Relaxed structures: Ca2PtAu

In Ca2PtAu, one Ca atom in 16 was replaced by Na, Y or Zr. All runs used one cell of 32 atoms, in which the atoms and the lattice relaxed.

Na substituting for Ca in Ca2PtAu (Fm-3m), 1 in 16, relaxed in r2SCAN:
{"group": "F-43m", "cell": {"a": 14.113}, "sites": [["Au", "16e", 0.1237, 0.1237, 0.3763], ["Au", "16e", 0.1259, 0.1259, 0.8741], ["Ca", "4b", 0, 0, 0.5], ["Ca", "4c", 0.25, 0.25, 0.25], ["Ca", "4d", 0.25, 0.25, 0.75], ["Ca", "24f", 0, 0, 0.2455], ["Ca", "24g", 0.0006, 0.25, 0.25], ["Na", "4a", 0, 0, 0], ["Pt", "16e", 0.1243, 0.1243, 0.6243], ["Pt", "16e", 0.1279, 0.1279, 0.1279]]}

Na substituting for Ca in Ca2PtAu (Fm-3m), 1 in 16, relaxed in PBEsol:
{"group": "F-43m", "cell": {"a": 13.968}, "sites": [["Au", "16e", 0.1239, 0.1239, 0.3761], ["Au", "16e", 0.126, 0.126, 0.874], ["Ca", "4b", 0, 0, 0.5], ["Ca", "4c", 0.25, 0.25, 0.25], ["Ca", "4d", 0.25, 0.25, 0.75], ["Ca", "24f", 0, 0, 0.2457], ["Ca", "24g", 0.0005, 0.25, 0.25], ["Na", "4a", 0, 0, 0], ["Pt", "16e", 0.1243, 0.1243, 0.6243], ["Pt", "16e", 0.1279, 0.1279, 0.1279]]}

Y substituting for Ca in Ca2PtAu (Fm-3m), 1 in 16, relaxed in r2SCAN:
{"group": "F-43m", "cell": {"a": 14.139}, "sites": [["Au", "16e", 0.1231, 0.1231, 0.8769], ["Au", "16e", 0.126, 0.126, 0.374], ["Ca", "4b", 0, 0, 0.5], ["Ca", "4c", 0.25, 0.25, 0.25], ["Ca", "4d", 0.25, 0.25, 0.75], ["Ca", "24f", 0, 0, 0.2522], ["Ca", "24g", 0.0006, 0.25, 0.75], ["Pt", "16e", 0.12, 0.12, 0.12], ["Pt", "16e", 0.1254, 0.1254, 0.6254], ["Y", "4a", 0, 0, 0]]}

Y substituting for Ca in Ca2PtAu (Fm-3m), 1 in 16, relaxed in PBEsol:
{"group": "F-43m", "cell": {"a": 13.996}, "sites": [["Au", "16e", 0.123, 0.123, 0.877], ["Au", "16e", 0.1258, 0.1258, 0.3742], ["Ca", "4b", 0, 0, 0.5], ["Ca", "4c", 0.25, 0.25, 0.25], ["Ca", "4d", 0.25, 0.25, 0.75], ["Ca", "24f", 0, 0, 0.2522], ["Ca", "24g", 0.0006, 0.25, 0.75], ["Pt", "16e", 0.1201, 0.1201, 0.1201], ["Pt", "16e", 0.1255, 0.1255, 0.6255], ["Y", "4a", 0, 0, 0]]}

Zr substituting for Ca in Ca2PtAu (Fm-3m), 1 in 16, relaxed in r2SCAN:
{"group": "F-43m", "cell": {"a": 14.122}, "sites": [["Au", "16e", 0.1195, 0.1195, 0.8805], ["Au", "16e", 0.1268, 0.1268, 0.3732], ["Ca", "4b", 0, 0, 0.5], ["Ca", "4c", 0.25, 0.25, 0.25], ["Ca", "4d", 0.25, 0.25, 0.75], ["Ca", "24f", 0, 0, 0.2527], ["Ca", "24g", 0.0016, 0.25, 0.75], ["Pt", "16e", 0.1122, 0.1122, 0.1122], ["Pt", "16e", 0.1255, 0.1255, 0.6255], ["Zr", "4a", 0, 0, 0]]}

Zr substituting for Ca in Ca2PtAu (Fm-3m), 1 in 16, relaxed in PBEsol:
{"group": "F-43m", "cell": {"a": 13.982}, "sites": [["Au", "16e", 0.1192, 0.1192, 0.8808], ["Au", "16e", 0.1265, 0.1265, 0.3735], ["Ca", "4b", 0, 0, 0.5], ["Ca", "4c", 0.25, 0.25, 0.25], ["Ca", "4d", 0.25, 0.25, 0.75], ["Ca", "24f", 0, 0, 0.2529], ["Ca", "24g", 0.0014, 0.25, 0.75], ["Pt", "16e", 0.1128, 0.1128, 0.1128], ["Pt", "16e", 0.1256, 0.1256, 0.6256], ["Zr", "4a", 0, 0, 0]]}
